Relaxed structures: PtFe

In PtFe, every Fe atom was replaced by Al, Ti or Hf. Each began in the structure of PtFe, and the atoms and the lattice relaxed within its symmetry.

PtHf (P4/mmm), unstable to distortion according to a learned potential, relaxed in PBEsol (Quantum ESPRESSO):
{"group": "P4/mmm", "cell": {"a": 3.491, "c": 2.889}, "sites": [["Hf", "1a", 0, 0, 0], ["Pt", "1d", 0.5, 0.5, 0.5]]}

PtAl (P4/mmm), held on the lattice of PtFe, relaxed in PBEsol (Quantum ESPRESSO):
{"group": "P4/mmm", "cell": {"a": 3.174, "c": 2.696}, "sites": [["Al", "1a", 0, 0, 0], ["Pt", "1d", 0.5, 0.5, 0.5]]}
